Relaxed structures from a DFT study of Na on Nb's site in LiNbO3 (R3c)

They can include metastable forms and reference structures, such as a clean host or a free molecule. Learned potentials proposed many of the starting structures, and made any amorphous part.

A periodic cell (Li16NaNb15O48, charge +1, atomic moments summing to 0.9 μB), relaxed in r2SCAN:
80
Lattice="-5.1376 -8.8986 0 -10.2753 0 0 -5.1376 -2.9662 -9.2559" pbc="T T T"
Nb -18.023 -10.391 -8.562
Nb -12.862 -10.434 -8.572
Nb -15.36 -5.967 -8.577
Nb -10.277 -5.973 -8.583
O -9.417 -10.411 -7.866
O -14.479 -4.571 -7.837
O -6.974 -3.013 -7.847
O -14.584 -10.584 -7.68
O -17.292 -8.824 -7.678
O -14.391 -7.39 -7.683
O -9.24 -7.27 -7.663
O -11.929 -6.222 -7.685
O -9.688 -4.405 -7.686
O -12.129 -8.942 -7.614
O -6.743 -6.067 -7.601
O -11.922 -2.851 -7.602
Li -7.863 -4.526 -7.081
Li -15.423 -8.93 -6.992
Li -10.228 -8.881 -7.001
Li -12.75 -4.563 -7.036
Na -5.211 -3.096 -6.821
Nb -12.88 -7.495 -6.278
Nb -7.631 -7.44 -6.278
Nb -10.297 -2.932 -6.287
O -11.166 -7.721 -5.37
O -16.263 -7.618 -5.351
O -13.505 -5.897 -5.385
O -8.286 -5.81 -5.395
O -11.368 -4.304 -5.383
O -8.58 -3.216 -5.387
O -16.118 -10.34 -5.349
O -13.821 -8.852 -5.35
O -8.693 -8.725 -5.332
O -5.659 -1.694 -5.183
O -3.724 -2.901 -5.147
Li -10.306 -5.974 -4.815
O -5.006 -2.804 -4.692
Li -7.715 -1.568 -4.571
Li -7.669 -10.237 -4.531
Li -15.281 -6.117 -4.492
Nb -15.391 -8.946 -3.922
Nb -10.223 -8.771 -3.862
Nb -12.77 -4.563 -3.889
Nb -7.917 -4.483 -3.863
O -6.691 -5.763 -3.153
O -11.915 -9.119 -3.07
O -14.721 -7.397 -3.057
O -9.526 -7.26 -3.05
O -4.245 -4.692 -3.118
O -7.047 -2.954 -3.117
O -12.213 -2.949 -3.062
O -9.275 -1.418 -3.061
O -6.791 -9.11 -3.047
O -11.844 -5.915 -3.032
O -9.521 -4.6 -3.015
O -4.119 -1.278 -3.001
Li -12.857 -7.495 -2.284
Li -7.652 -7.411 -2.311
Li -5.142 -2.994 -2.335
Li -10.339 -2.944 -2.261
Nb -5.128 -5.945 -1.638
Nb -7.706 -1.536 -1.631
Nb -2.581 -1.481 -1.591
Nb -10.297 -5.966 -1.521
O -13.505 -8.87 -0.777
O -8.455 -8.825 -0.81
O -6.17 -7.3 -0.8
O -13.709 -6.105 -0.812
O -5.815 -4.412 -0.762
O -8.684 -2.946 -0.827
O -11.152 -1.702 -0.761
O -6.034 -1.713 -0.754
O -11.256 -7.364 -0.737
O -8.598 -6.088 -0.74
O -11.014 -4.429 -0.735
O -3.558 -2.868 -0.732
Li -15.401 -8.902 -0.167
Li -12.852 -4.465 -0.017
Li -7.685 -4.49 -0.009
Li -5.166 -0.05 -0.014

A periodic cell (Li16NaNb15O48, charge -4), relaxed in r2SCAN:
80
Lattice="-5.1376 -8.8986 0 -10.2753 0 0 -5.1376 -2.9662 -9.2559" pbc="T T T"
Li -15.429 -11.797 -9.227
Li -12.895 -7.466 -9.228
Li -17.916 -7.44 -9.237
Li -5.144 -2.97 -9.117
Nb -17.999 -10.368 -8.558
Nb -12.849 -10.4 -8.559
Nb -15.392 -5.931 -8.555
Nb -10.272 -5.933 -8.531
O -9.379 -10.407 -7.808
O -14.6 -4.477 -7.811
O -6.846 -2.913 -7.808
O -14.557 -10.565 -7.675
O -17.275 -8.812 -7.673
O -14.408 -7.335 -7.67
O -12.16 -8.863 -7.63
O -9.3 -7.3 -7.622
O -11.949 -6.101 -7.624
O -6.798 -6.103 -7.635
O -9.582 -4.407 -7.623
O -11.868 -2.837 -7.63
Li -15.412 -8.902 -6.952
Li -12.922 -4.386 -6.867
Li -7.581 -4.422 -6.854
Li -10.317 -9.038 -6.84
Na -5.13 -2.972 -6.433
Nb -12.833 -7.413 -6.221
Nb -7.714 -7.412 -6.225
Nb -10.286 -2.976 -6.226
O -16.103 -10.327 -5.334
O -13.836 -8.788 -5.337
O -8.659 -8.784 -5.333
O -16.305 -7.592 -5.328
O -11.171 -7.548 -5.332
O -13.555 -5.908 -5.34
O -8.428 -5.898 -5.345
O -11.229 -4.361 -5.341
O -8.62 -3.112 -5.333
O -10.99 -10.206 -5.203
O -6.212 -4.416 -5.2
O -13.621 -3.168 -5.191
Li -7.684 -1.495 -4.656
Li -5.14 -5.912 -4.633
Li -2.586 -1.484 -4.631
Li -10.272 -5.936 -4.542
Nb -7.612 -4.452 -3.957
Nb -12.883 -4.364 -3.958
Nb -10.329 -8.979 -3.945
Nb -15.41 -8.898 -3.892
Li -5.13 -2.975 -3.853
O -9.573 -7.342 -3.069
O -11.85 -5.833 -3.061
O -9.402 -4.629 -3.072
O -6.813 -9.086 -3.027
O -14.729 -7.369 -3.016
O -4.289 -4.647 -3.049
O -7.005 -2.866 -3.041
O -9.293 -1.362 -3.013
O -4.124 -1.404 -3.037
O -11.959 -9.024 -2.932
O -6.756 -5.836 -2.93
O -12.115 -2.94 -2.927
Li -12.83 -7.364 -2.267
Li -7.762 -7.421 -2.268
Li -10.237 -3.019 -2.272
Nb -10.28 -5.938 -1.716
Nb -5.159 -5.885 -1.587
Nb -7.661 -1.495 -1.587
Nb -2.601 -1.521 -1.582
O -8.449 -8.852 -0.773
O -13.715 -6.064 -0.772
O -8.668 -2.896 -0.776
O -13.533 -8.854 -0.717
O -11.279 -7.28 -0.744
O -6.118 -7.301 -0.725
O -8.61 -6.138 -0.746
O -10.931 -4.391 -0.747
O -11.18 -1.651 -0.716
O -5.859 -4.429 -0.613
O -3.517 -2.865 -0.616
O -6.047 -1.621 -0.612

A periodic cell (Li16NaNb15O48), relaxed in r2SCAN:
80
Lattice="-5.1376 -8.8986 0 -10.2753 0 0 -5.1376 -2.9662 -9.2559" pbc="T T T"
Nb -18.029 -10.39 -8.567
Nb -12.853 -10.438 -8.577
Nb -15.363 -5.966 -8.575
Nb -10.288 -5.975 -8.588
O -9.423 -10.4 -7.878
O -14.512 -4.555 -7.837
O -6.929 -2.993 -7.836
O -14.579 -10.582 -7.687
O -12.136 -8.923 -7.651
O -17.288 -8.823 -7.689
O -14.397 -7.394 -7.69
O -9.259 -7.274 -7.661
O -11.938 -6.195 -7.68
O -9.676 -4.406 -7.696
O -6.759 -6.073 -7.631
O -11.914 -2.85 -7.616
Li -7.842 -4.515 -7.096
Li -15.419 -8.93 -6.997
Li -10.25 -8.912 -6.964
Li -12.807 -4.525 -6.984
Na -5.167 -3.06 -6.725
Nb -12.884 -7.489 -6.275
Nb -7.638 -7.443 -6.279
Nb -10.293 -2.938 -6.295
O -16.121 -10.347 -5.354
O -13.821 -8.86 -5.357
O -11.169 -7.742 -5.387
O -16.259 -7.613 -5.36
O -13.507 -5.924 -5.379
O -8.274 -5.8 -5.408
O -11.352 -4.302 -5.387
O -8.571 -3.202 -5.404
O -8.67 -8.716 -5.331
O -10.764 -10.54 -5.138
O -3.64 -3.002 -5.144
Li -10.333 -6.002 -4.74
Li -7.734 -10.321 -4.561
O -5.036 -2.888 -4.633
Li -7.647 -1.566 -4.615
Li -15.274 -6.111 -4.49
Nb -15.402 -8.953 -3.928
Nb -10.252 -8.839 -3.875
Nb -12.796 -4.481 -3.909
Nb -7.897 -4.468 -3.889
O -6.685 -5.753 -3.158
O -14.731 -7.402 -3.057
O -9.544 -7.27 -3.084
O -11.846 -5.875 -3.062
O -4.232 -4.711 -3.091
O -7.073 -2.934 -3.108
O -9.289 -1.415 -3.05
O -11.937 -9.095 -3.042
O -6.793 -9.108 -3.044
O -9.497 -4.587 -3.03
O -12.166 -2.951 -2.999
O -4.098 -1.266 -2.978
Li -5.132 -2.969 -2.483
Li -12.859 -7.458 -2.306
Li -7.687 -7.41 -2.329
Li -10.326 -2.958 -2.237
Nb -10.308 -5.986 -1.567
Nb -5.131 -5.946 -1.633
Nb -7.715 -1.528 -1.625
Nb -2.569 -1.48 -1.577
O -13.521 -8.869 -0.762
O -8.453 -8.828 -0.793
O -6.172 -7.307 -0.805
O -13.707 -6.101 -0.816
O -8.609 -6.102 -0.764
O -5.827 -4.419 -0.754
O -8.684 -2.944 -0.818
O -6.039 -1.705 -0.755
O -11.265 -7.365 -0.745
O -10.994 -4.434 -0.749
O -3.552 -2.865 -0.724
O -11.141 -1.686 -0.747
Li -15.407 -8.907 -0.078
Li -12.835 -4.461 -0.024
Li -7.705 -4.507 -0.009
Li -5.164 -0.046 -0.017

A periodic cell (Li38NaNb37O114, charge -4), relaxed in r2SCAN:
190
Lattice="7.7065 10.3818 4.6279 12.8441 -1.4831 -4.6279 -5.1376 11.8649 -4.6279" pbc="T T T"
Li 7.707 10.383 -9.043
O 8.464 8.884 -7.773
O 6.03 10.478 -7.772
O 8.627 11.788 -7.772
Li 5.267 8.925 -6.909
Li 10.191 8.998 -6.908
Li 7.665 13.227 -6.909
Na 7.707 10.383 -6.257
Nb 10.267 5.942 -6.246
Nb 2.582 10.388 -6.246
Nb 10.274 14.82 -6.247
O 12.166 3.01 -5.373
O 9.27 4.566 -5.372
O 6.781 5.749 -5.376
O 11.943 5.738 -5.373
O 1.567 9.039 -5.372
O -0.907 10.21 -5.374
O 1.888 11.94 -5.373
O 12.185 11.899 -5.377
O 4.157 13.504 -5.376
O 11.965 14.647 -5.374
O 9.614 16.375 -5.373
O 11.865 17.931 -5.374
O 4.346 7.414 -5.327
O 9.6 7.439 -5.326
O 6.553 8.81 -5.304
O 11.961 8.958 -5.328
O 4.211 10.219 -5.325
O 9.646 10.171 -5.303
O 6.923 12.17 -5.303
O 9.313 13.495 -5.326
O 6.817 14.781 -5.328
Li 7.699 7.412 -4.653
Li 5.138 11.878 -4.653
Li 10.285 11.863 -4.654
Li 10.286 2.973 -4.607
Li 12.823 7.383 -4.585
Li 2.551 7.454 -4.585
Li 0 11.856 -4.607
Li 7.749 16.315 -4.585
Li 12.836 16.323 -4.607
Nb 12.901 4.451 -3.956
Nb -0.028 8.852 -3.956
Nb 5.27 8.893 -3.99
Nb 10.217 9.019 -3.991
Nb 7.634 13.241 -3.99
Nb 10.248 17.848 -3.956
Nb 10.277 -0.013 -3.912
Nb 7.699 4.458 -3.94
Nb 12.843 13.34 -3.941
Nb -2.582 13.356 -3.913
Nb 2.579 13.354 -3.941
Nb 15.426 17.808 -3.913
O 8.568 -0.157 -3.057
O 5.847 1.547 -3.052
O 3.571 3.073 -3.062
O 8.686 3.107 -3.061
O 13.85 3.07 -3.055
O 6.018 4.28 -3.063
O 11.187 4.277 -3.08
O 8.383 5.999 -3.061
O 13.562 5.977 -3.053
O 0.964 7.517 -3.053
O 11.346 7.527 -3.055
O -1.698 8.722 -3.054
O 3.413 8.663 -3.055
O 0.679 10.425 -3.081
O 16.108 10.458 -3.062
O 3.572 11.992 -3.061
O 13.839 11.974 -3.064
O 0.916 13.176 -3.062
O 11.167 13.162 -3.061
O 16.29 13.192 -3.051
O -1.853 14.909 -3.057
O 3.266 14.899 -3.064
O 13.52 14.869 -3.062
O 8.364 14.964 -3.056
O 0.985 16.414 -3.052
O 16.406 16.4 -3.057
O 11.257 16.451 -3.081
O 3.443 17.622 -3.062
O 8.596 17.659 -3.052
O 10.971 19.361 -3.055
O 10.955 1.568 -3.048
O 3.253 5.94 -3.013
O 8.576 8.723 -3.039
O 13.783 8.749 -3.013
O 5.835 10.462 -3.039
O -1.551 11.98 -3.047
O 8.712 11.967 -3.04
O 6.086 16.464 -3.012
O 13.719 17.604 -3.047
O 6.086 7.502 -2.948
O 11.014 10.421 -2.948
O 6.022 13.229 -2.948
Li 10.288 5.959 -2.363
Li 2.585 10.362 -2.363
Li 10.25 14.831 -2.363
Li 7.729 1.5 -2.311
Li 0.021 5.925 -2.297
Li 5.131 5.918 -2.282
Li 15.413 5.957 -2.297
Li 7.708 10.384 -2.32
Li 12.863 10.386 -2.282
Li 0.003 14.807 -2.312
Li 5.128 14.848 -2.282
Li 15.39 14.844 -2.311
Li 7.689 19.27 -2.297
Nb 12.761 7.424 -1.659
Nb 2.618 7.487 -1.659
Nb 7.744 16.24 -1.659
Nb 0.018 2.959 -1.609
Nb 5.145 2.964 -1.617
Nb 10.328 2.991 -1.626
Nb 7.697 7.425 -1.621
Nb 17.982 7.436 -1.609
Nb -0.004 11.811 -1.626
Nb 5.151 11.872 -1.621
Nb 10.275 11.853 -1.621
Nb 15.414 11.874 -1.617
Nb 2.563 16.313 -1.617
Nb 12.799 16.348 -1.625
Nb 5.122 20.755 -1.609
O 4.176 1.596 -0.763
O 1.718 2.805 -0.779
O 9.581 4.538 -0.764
O 1.563 6.069 -0.762
O 14.518 7.22 -0.762
O 17.266 8.987 -0.779
O 1.708 11.685 -0.764
O 17.084 11.72 -0.764
O 11.834 14.929 -0.764
O 1.862 17.836 -0.764
O 7.043 17.863 -0.761
O 4.139 19.36 -0.78
O 1.896 0.057 -0.74
O 6.828 2.81 -0.745
O 4.463 4.515 -0.742
O 6.738 6.044 -0.71
O 11.861 6.041 -0.715
O 4.248 7.234 -0.714
O 9.385 7.257 -0.747
O 1.871 8.959 -0.715
O 7.02 8.961 -0.72
O 12.166 8.963 -0.714
O 4.161 10.495 -0.746
O 9.283 10.499 -0.72
O 14.412 10.508 -0.741
O 19.557 10.514 -0.74
O 6.82 11.691 -0.72
O 11.95 11.714 -0.71
O 4.435 13.393 -0.71
O 9.577 13.4 -0.747
O 14.708 13.409 -0.744
O 1.588 14.934 -0.745
O 6.709 14.955 -0.714
O 4.247 16.128 -0.742
O 9.392 16.152 -0.715
O 1.671 20.582 -0.74
Li 2.583 4.475 -0.022
Li 7.722 4.451 -0.001
Li 5.135 8.902 0.008
Li 10.277 8.897 0.008
Li 15.387 8.9 -0.022
Li 2.563 13.338 -0.001
Li 7.71 13.354 0.009
Li 12.838 13.362 -0.001
Li 5.152 17.776 -0.022
Nb 5.146 5.935 0.709
Nb 10.264 5.933 0.688
Nb 2.574 10.395 0.689
Nb 7.707 10.384 0.704
Nb 12.84 10.39 0.709
Nb 5.134 14.826 0.709
Nb 10.283 14.823 0.688
O 3.471 5.776 1.579
O 5.835 7.481 1.576
O 10.948 7.491 1.556
O 3.582 9.025 1.556
O 8.687 9.015 1.58
O 13.817 9.019 1.579
O 6.032 10.221 1.581
O 11.158 10.214 1.577
O 8.404 11.917 1.581
O 6.129 13.457 1.576
O 8.592 14.637 1.557
O 5.834 16.357 1.579
Li 7.703 7.405 2.338
Li 5.13 11.877 2.338
Li 10.29 11.87 2.338

A periodic cell (Li38NaNb37O114, charge -2), relaxed in r2SCAN:
190
Lattice="7.7065 10.3818 4.6279 12.8441 -1.4831 -4.6279 -5.1376 11.8649 -4.6279" pbc="T T T"
Li 7.691 10.371 -9.161
O 8.547 8.832 -7.864
O 5.971 10.398 -7.827
O 8.558 11.804 -7.776
Li 10.299 8.871 -7.063
Li 7.731 13.375 -7.043
Li 5.183 8.889 -6.92
Na 7.646 10.177 -6.504
Nb 10.308 14.845 -6.25
Nb 10.223 5.97 -6.245
Nb 2.545 10.373 -6.247
O 12.142 3.013 -5.364
O 9.267 4.582 -5.357
O 9.541 7.549 -5.396
O 1.523 9.007 -5.374
O 11.661 9.13 -5.379
O -0.933 10.18 -5.36
O 12.151 11.963 -5.366
O 4.121 13.425 -5.366
O 6.82 14.469 -5.387
O 11.97 14.672 -5.35
O 9.576 16.388 -5.383
O 11.829 17.916 -5.36
O 6.793 5.741 -5.332
O 11.883 5.791 -5.339
O 4.307 7.393 -5.336
O 6.525 8.774 -5.295
O 4.184 10.195 -5.342
O 1.842 11.9 -5.349
O 9.325 13.52 -5.318
O 9.092 10.698 -4.958
O 7.79 11.407 -4.825
Li 10.272 2.961 -4.639
Li 2.518 7.432 -4.585
Li 7.694 7.401 -4.64
Li 12.787 7.439 -4.612
Li -0.072 11.847 -4.633
Li 7.695 16.265 -4.641
Li 12.852 16.327 -4.6
Li 4.936 11.794 -4.481
Li 10.373 12.025 -4.534
Nb 12.865 4.457 -3.966
Nb 5.222 8.816 -4.006
Nb 10.243 -0.06 -3.936
Nb 7.7 4.438 -3.917
Nb -0.014 8.874 -3.936
Nb 10.219 8.941 -3.9
Nb 2.536 13.34 -3.938
Nb 7.773 13.316 -3.91
Nb -2.647 13.374 -3.913
Nb 12.867 13.357 -3.9
Nb 10.275 17.767 -3.919
Nb 15.412 17.773 -3.938
O 8.542 -0.192 -3.053
O 8.7 3.052 -3.055
O 13.842 3.112 -3.051
O 13.475 6.021 -3.06
O 0.935 7.503 -3.056
O -1.708 8.685 -3.072
O 3.363 8.658 -3.058
O 8.525 8.703 -3.052
O 13.684 8.72 -3.053
O 16.07 10.429 -3.081
O -1.615 11.99 -3.053
O 13.839 11.964 -3.056
O 6.039 13.057 -3.147
O 16.301 13.153 -3.073
O 3.251 14.865 -3.062
O 6.139 16.392 -3.079
O 11.257 16.398 -3.056
O 16.389 16.371 -3.059
O 3.456 17.577 -3.076
O 5.839 1.52 -3.017
O 10.966 1.478 -3.028
O 3.575 3.074 -3.025
O 11.18 4.221 -3.049
O 6.029 4.252 -3.046
O 3.25 5.956 -2.991
O 8.389 5.965 -3.038
O 11.178 7.588 -3.03
O 0.623 10.418 -3.025
O 5.743 10.407 -3.043
O 10.965 10.43 -2.969
Li 7.703 10.485 -3.045
O 3.518 11.98 -3.043
O 0.853 13.174 -3.045
O 11.218 13.159 -3.006
O -1.887 14.913 -3.045
O 8.431 14.879 -3.036
O 13.551 14.885 -3.03
O 0.977 16.405 -3.039
O 8.589 17.603 -3.048
O 13.714 17.596 -3.038
O 10.938 19.309 -3.039
O 6.068 7.464 -2.935
O 8.766 12.153 -2.751
Li 7.698 1.466 -2.313
Li -0.003 5.926 -2.294
Li 5.116 5.888 -2.271
Li 10.264 5.895 -2.307
Li 15.385 5.928 -2.312
Li 2.544 10.35 -2.349
Li 12.845 10.386 -2.279
Li -0.019 14.839 -2.298
Li 5.147 14.774 -2.335
Li 10.295 14.791 -2.262
Li 15.416 14.809 -2.298
Li 7.689 19.27 -2.311
Nb 2.604 7.48 -1.654
Nb -0.02 2.949 -1.616
Nb 5.118 2.946 -1.596
Nb 10.276 2.903 -1.65
Nb 7.665 7.421 -1.599
Nb 12.837 7.416 -1.598
Nb 17.966 7.417 -1.611
Nb 5.151 11.809 -1.609
Nb 15.406 11.843 -1.612
Nb -0.055 11.907 -1.641
Nb 2.571 16.289 -1.616
Nb 7.712 16.295 -1.616
Nb 12.831 16.326 -1.594
Nb 5.092 20.742 -1.603
Nb 10.285 11.819 -1.512
O 1.686 2.805 -0.778
O 11.845 6.029 -0.755
O 1.519 6.083 -0.756
O 17.225 8.966 -0.803
O 19.536 10.489 -0.756
O 17.085 11.696 -0.772
O 4.467 13.388 -0.778
O 6.718 14.921 -0.756
O 1.863 17.82 -0.774
O 4.127 19.316 -0.815
O 1.871 0.048 -0.744
O 4.146 1.59 -0.743
O 6.817 2.786 -0.731
O 9.628 4.448 -0.745
O 4.449 4.506 -0.729
O 6.717 6.022 -0.701
O 4.218 7.236 -0.696
O 9.364 7.197 -0.737
O 14.497 7.241 -0.725
O 6.995 8.913 -0.667
O 12.141 8.947 -0.723
O 1.827 8.965 -0.728
O 4.117 10.486 -0.726
O 14.427 10.475 -0.734
O 1.602 11.668 -0.738
O 6.798 11.682 -0.698
O 12.03 11.698 -0.701
O 14.731 13.395 -0.741
O 1.593 14.924 -0.735
O 11.848 14.94 -0.728
O 4.258 16.123 -0.748
O 9.369 16.121 -0.708
O 6.997 17.824 -0.747
O 1.647 20.557 -0.746
O 9.349 10.456 -0.618
O 9.643 13.386 -0.632
Li 7.724 4.43 -0.002
Li 2.546 4.487 -0.035
Li 10.279 8.838 0.042
Li 5.112 8.887 0.029
Li 15.381 8.888 0.018
Li 2.575 13.317 -0.004
Li 7.719 13.339 0.007
Li 12.855 13.358 0.009
Li 5.125 17.772 0.003
Nb 5.145 5.915 0.707
Nb 10.274 5.905 0.689
Nb 2.526 10.36 0.693
Nb 7.693 10.365 0.696
Nb 12.833 10.386 0.719
Nb 5.135 14.827 0.693
Nb 10.275 14.821 0.732
O 3.456 5.77 1.579
O 10.95 7.449 1.559
O 5.804 7.462 1.586
O 3.52 9.004 1.57
O 8.675 8.998 1.594
O 13.815 8.989 1.566
O 6.011 10.188 1.582
O 11.169 10.188 1.601
O 8.374 11.905 1.588
O 6.124 13.455 1.565
O 8.585 14.646 1.583
O 5.809 16.348 1.599
Li 7.701 7.379 2.314
Li 10.264 11.85 2.345
Li 5.114 11.856 2.309

A periodic cell (Li38NaNb37O114), relaxed in r2SCAN:
190
Lattice="7.7065 10.3818 4.6279 12.8441 -1.4831 -4.6279 -5.1376 11.8649 -4.6279" pbc="T T T"
O 8.583 8.843 -7.864
O 8.575 11.857 -7.857
O 5.932 10.369 -7.846
Li 5.025 8.857 -7.109
Li 10.285 8.885 -6.998
Li 7.729 13.331 -6.961
Na 7.674 10.31 -6.69
Nb 2.589 10.391 -6.258
Nb 10.25 5.95 -6.238
Nb 10.283 14.821 -6.244
O 12.155 3.02 -5.355
O 11.933 5.755 -5.355
O 9.565 7.501 -5.366
O 4.569 7.571 -5.381
O 11.718 9.094 -5.377
O -0.898 10.199 -5.362
O 4.34 10.176 -5.399
O 6.823 14.528 -5.358
O 9.589 16.385 -5.367
O 11.852 17.935 -5.354
O 9.293 4.569 -5.346
O 6.854 5.772 -5.343
O 1.608 9.033 -5.345
O 1.888 11.905 -5.35
O 12.125 11.964 -5.343
O 4.146 13.421 -5.341
O 9.291 13.506 -5.318
O 11.956 14.683 -5.349
O 9.18 10.38 -5.095
O 7.199 11.718 -5.094
Li 10.283 2.945 -4.629
Li 2.543 7.397 -4.641
Li 12.805 7.429 -4.627
O 7.785 10.482 -4.592
Li 5.176 11.825 -4.581
Li -0.025 11.867 -4.634
Li 7.703 16.311 -4.636
Li 12.852 16.346 -4.632
Li 7.833 7.255 -4.457
Li 10.256 11.957 -4.538
Nb 15.46 17.79 -3.959
Nb 10.264 -0.046 -3.943
Nb 7.714 4.406 -3.915
Nb 12.818 4.443 -3.909
Nb -0.002 8.911 -3.921
Nb 4.957 8.92 -3.862
Nb 10.303 8.907 -3.885
Nb 2.556 13.35 -3.921
Nb -2.612 13.382 -3.944
Nb 12.855 13.377 -3.916
Nb 10.253 17.778 -3.937
Nb 7.73 13.425 -3.844
O 8.563 -0.171 -3.056
O 3.578 3.117 -3.05
O 6.034 4.277 -3.054
O 3.254 6.053 -3.056
O 6.157 7.613 -3.148
O 5.759 10.444 -3.052
O 16.066 10.45 -3.063
O 13.831 12.002 -3.053
O -1.884 14.93 -3.054
O 3.252 14.878 -3.052
O 0.99 16.442 -3.068
O 16.424 16.392 -3.064
O 3.457 17.6 -3.078
O 10.913 19.347 -3.069
O 5.83 1.546 -3.037
O 10.972 1.486 -3.014
O 8.701 3.04 -3.035
O 13.824 3.099 -3.026
O 11.155 4.239 -3.029
O 8.387 5.958 -3.032
O 13.512 5.985 -3.044
O 0.979 7.537 -3.035
O 11.256 7.517 -3.031
O -1.667 8.714 -3.039
O 8.611 8.672 -3.041
O 13.701 8.719 -3.048
O 3.352 8.788 -2.995
O 10.975 10.439 -2.982
O 0.641 10.455 -3.032
O -1.62 12.008 -3.028
O 3.535 11.989 -3.03
O 0.863 13.187 -3.043
O 6.033 13.193 -3.017
O 11.203 13.199 -3.006
O 16.301 13.177 -3.047
O 13.555 14.925 -3.037
O 8.452 14.963 -3.019
O 6.143 16.424 -3.046
O 11.288 16.477 -3.025
O 8.586 17.643 -3.041
O 13.782 17.663 -3.018
O 8.749 12.113 -2.936
Li 7.707 10.41 -2.43
Li 7.689 1.461 -2.304
Li -0.036 5.936 -2.3
Li 10.269 5.897 -2.287
Li 15.402 5.933 -2.305
Li 5.142 5.956 -2.329
Li 12.857 10.392 -2.283
Li 5.129 14.846 -2.29
Li 15.44 14.824 -2.309
Li -0.011 14.87 -2.322
Li 10.32 14.871 -2.266
Li 7.704 19.295 -2.302
Li 2.485 10.446 -2.239
Nb 10.266 2.9 -1.618
Nb 0 2.968 -1.614
Nb 5.135 2.973 -1.6
Nb 2.51 7.382 -1.565
Nb 7.701 7.43 -1.604
Nb 12.843 7.417 -1.599
Nb 17.979 7.425 -1.616
Nb -0.059 11.93 -1.633
Nb 5.122 11.876 -1.595
Nb 10.297 11.88 -1.56
Nb 15.414 11.861 -1.609
Nb 2.568 16.317 -1.619
Nb 7.707 16.336 -1.59
Nb 12.912 16.339 -1.623
Nb 5.13 20.756 -1.62
O 1.899 0.062 -0.767
O 4.162 1.607 -0.758
O 1.711 2.822 -0.81
O 6.68 6.062 -0.774
O 17.245 8.984 -0.82
O 19.546 10.508 -0.762
O 17.081 11.708 -0.758
O 1.868 17.843 -0.771
O 4.155 19.338 -0.825
O 1.676 20.575 -0.768
O 6.825 2.788 -0.736
O 4.442 4.521 -0.738
O 9.622 4.46 -0.731
O 1.561 6.013 -0.712
O 11.847 6.038 -0.738
O 9.368 7.228 -0.728
O 14.518 7.243 -0.739
O 4.222 7.261 -0.749
O 1.838 8.947 -0.717
O 7.008 8.966 -0.743
O 12.162 8.953 -0.717
O 4.11 10.513 -0.727
O 9.295 10.511 -0.72
O 14.415 10.498 -0.732
O 1.605 11.675 -0.733
O 6.808 11.691 -0.745
O 11.984 11.712 -0.701
O 4.435 13.41 -0.724
O 9.627 13.44 -0.689
O 14.724 13.418 -0.739
O 1.569 14.952 -0.745
O 6.721 14.963 -0.731
O 11.871 15.032 -0.718
O 4.25 16.134 -0.745
O 9.387 16.164 -0.717
O 7.02 17.878 -0.73
Li 2.572 4.439 0.021
Li 7.709 4.458 -0.009
Li 5.119 8.909 0.018
Li 10.277 8.897 0.019
Li 15.406 8.894 -0.003
Li 2.545 13.343 0.008
Li 7.709 13.36 0.015
Li 12.844 13.38 0.017
Li 5.142 17.788 0.003
Nb 5.124 5.938 0.698
Nb 10.285 5.919 0.702
Nb 2.543 10.376 0.71
Nb 7.701 10.391 0.693
Nb 12.853 10.391 0.719
Nb 5.131 14.844 0.71
Nb 10.273 14.858 0.724
O 3.455 5.777 1.579
O 5.81 7.487 1.556
O 10.965 7.468 1.561
O 3.538 9.014 1.569
O 8.697 9.029 1.566
O 13.838 9.025 1.616
O 6.023 10.209 1.563
O 11.172 10.199 1.575
O 8.383 11.935 1.565
O 6.136 13.48 1.568
O 8.599 14.687 1.585
O 5.821 16.375 1.588
Li 7.704 7.414 2.294
Li 5.127 11.87 2.306
Li 10.277 11.874 2.312
Li 7.716 10.381 4.578
